Relaxed structures: TiNbRu2

In TiNbRu2, every Nb atom was replaced by Mo, Ta or W. Each began in the structure of TiNbRu2, and the atoms and the lattice relaxed within its symmetry.

TiWRu2 (P4/mmm), held on the lattice of TiNbRu2, relaxed in PBEsol (GPAW):
{"group": "P4/mmm", "cell": {"a": 3.057, "c": 6.311}, "sites": [["Ru", "2h", 0.5, 0.5, 0.2356], ["Ti", "1a", 0, 0, 0], ["W", "1b", 0, 0, 0.5]]}
